CaCdO2 (P3121)

This crystal was built from SrZnO2 (P3121) by replacing Zn by Cd, then replacing Sr by Ca.

Structure relaxed by r2SCAN in our DFT code. Relaxed separately: the hybrid HSE06 (our DFT code), PBEsol (our DFT code) and the hybrid PBEsol0+SOC (our DFT code).

Computing times, on virtual CPUs of a shared AMD EPYC server
Method | k-points | One run
r2SCAN (our DFT code) | 5×5×4 | 51 s on 1 CPU
PBEsol (our DFT code) | 5×5×4 | 38 s on 1 CPU
r2SCAN+rVV10 (our DFT code) | 5×5×4 | 23 s on 1 CPU
SCAN+rVV10 (VASP) | 5×5×4 | not given
PBEsol0+SOC (our DFT code) | 3×3×3 | 2.9 min on 4 CPUs
HSE06 (our DFT code) | 3×3×3 | 82 s on 1 CPU
One run is the wall time to compute the 12-atom cell from scratch, at fixed geometry with those k-points, plus any analysis of its bands, orbitals and charges, which differs between methods. Semilocal runs correct the energies, forces and stresses of PBEsol0+SOC (our DFT code) and HSE06 (our DFT code) for a coarse k-mesh, and a single run's time leaves them out.

PBEsol0 is a global hybrid on PBEsol. The HSE06 k-mesh is coarse, which can put its gap about 0.05 eV off.

The crystal is trigonal, P3121 (No. 152), with a = 5.741 Å, c = 6.811 Å. Its sites are O 6c (0.6332, 0.0134, 0.080); Cd 3b (0, 0.3703, 0.167); Ca 3a (0.3684, 0, 1/3). Ca has 4 O at 2.25 to 2.27 Å; Cd has 4 O at 2.16 to 2.24 Å.

Property | r2SCAN | HSE06 | PBEsol | PBEsol0+SOC
Band gap (eV) | 1.99 | 2.90 | 1.57 | 3.61
Formation energy (eV/atom) | −2.071 | −1.896 | −1.920 | n/a
Volume per atom (Å³) | 16.20 | 16.24 | 15.97 | 15.73
Mean static permittivity | n/a | n/a | 14.5 | n/a
Bulk modulus (GPa) | n/a | 93 | 93 | 101
Harmonic-mean electron mass (m_e) | 0.380 | 0.379 | 0.368 | n/a
Long-wavelength refractive index | 1.99 | n/a | 2.10 | n/a
Shear modulus (GPa) | n/a | 25 | 21 | 23
Debye temperature from elasticity (K) | n/a | 306 | 278 | 294
Highest TO phonon at Γ (cm⁻¹) | 518 | 522 | 508 | 543

In r2SCAN the gap is indirect; the valence edge is mainly O p; the conduction edge is mainly Ca s, Cd s and O s.

At 0 K, r2SCAN finds no imaginary vibration at the zone centre.